Orthorhombic Ti2F3I3 from first principles

This crystal was derived from Ti2Cl3Br3 (Amm2) by replacing Cl by F, then replacing Br by I.

How was it computed?
r2SCAN+D3(BJ): meta-GGA DFT (VASP), gave the structure
HSE06+D3: hybrid DFT (VASP), relaxed for itself
rev-vdW-DF2: plane-wave DFT (VASP), relaxed for itself

Computing times, on virtual CPUs of a shared Intel Xeon server
Method | k-points | One run
r2SCAN+D3(BJ) (VASP) | 5×5×5 | not given
r2SCAN+D3(BJ) (GPAW) | 5×5×5 | 2.5 min on 6 CPUs
rev-vdW-DF2 (VASP) | 5×5×5 | not given
r2SCAN+rVV10 (VASP) | 5×5×5 | not given
HSE06+D3 (VASP) | 3×3×3 | not given
r2SCANh (VASP) | 3×3×3 | not given
PBEsol+DMFT (w2dynamics) | 6×6×6 | not given
One run is the wall time to compute the 8-atom cell from scratch, at fixed geometry with those k-points, plus any analysis of its bands, orbitals and charges, which differs between methods. Semilocal runs correct the energies, forces and stresses of HSE06+D3 (VASP) for a coarse k-mesh, and a single run's time leaves them out. DMFT's k-points and times are for primitive cells, which can have fewer atoms, and one run covers its bands and all the iterations of its loop.

Spin-orbit coupling is left out of the properties listed below, though the crystal holds I. The formation energy's elemental references include the I2 molecule. HSE06+D3 (VASP): In tests on layered crystals, this functional mostly had a layer's own lattice within 1%, but put the layers 2 to 3% too far apart. The HSE06+D3 k-mesh is coarse, which can put its gap about 0.05 eV off.

Where are the atoms?
The crystal is orthorhombic (Amm2). Its primitive cell in POSCAR format:
Ti2F3I3
1.0
0 -5.4589 0
-4.0771 0 4.9342
-4.0771 0 -4.9342
F Ti I
3 2 3
Direct
0.5 0.1971 0.1971
0 0.2322 0.9864
0 0.9864 0.2322
0.7429 0.0105 0.0105
0.2571 0.0105 0.0105
0 0.7172 0.7172
0.5 0.146 0.688
0.5 0.688 0.146

Ti has 3 F at 2.02 and 3 I at 2.73 to 2.77 Å.

What does the calculation predict?
Band gap (eV): r2SCAN+D3(BJ) gives 0.54, HSE06+D3 gives 1.68, rev-vdW-DF2 gives 0.23
Formation energy (eV/atom): r2SCAN+D3(BJ) gives −2.229, rev-vdW-DF2 gives −2.123
Volume per atom (Å³): r2SCAN+D3(BJ) gives 27.45, HSE06+D3 gives 29.59, rev-vdW-DF2 gives 27.04

In r2SCAN+D3(BJ) the gap is indirect; the valence edge is mainly Ti d; the conduction edge is mainly Ti d. TASK in the program GPAW has no result, as it didn't converge within the allowed steps. The machine-learned potential SevenNet-l3i5+D3(BJ) has no result, as it relaxes the crystal to another structure. Dynamical mean-field theory (PBEsol+DMFT in w2dynamics; U = 4.6 eV and J = 0.57 eV on Ti d; a static U of 12 eV on F p and 3 eV on I p) describes the paramagnet at 600 K. Such results depend on U and J, and some true Mott insulators stay metals. The paramagnet is a semimetal, or has a gap too narrow to survive at this temperature. It has no large unscreened d moment.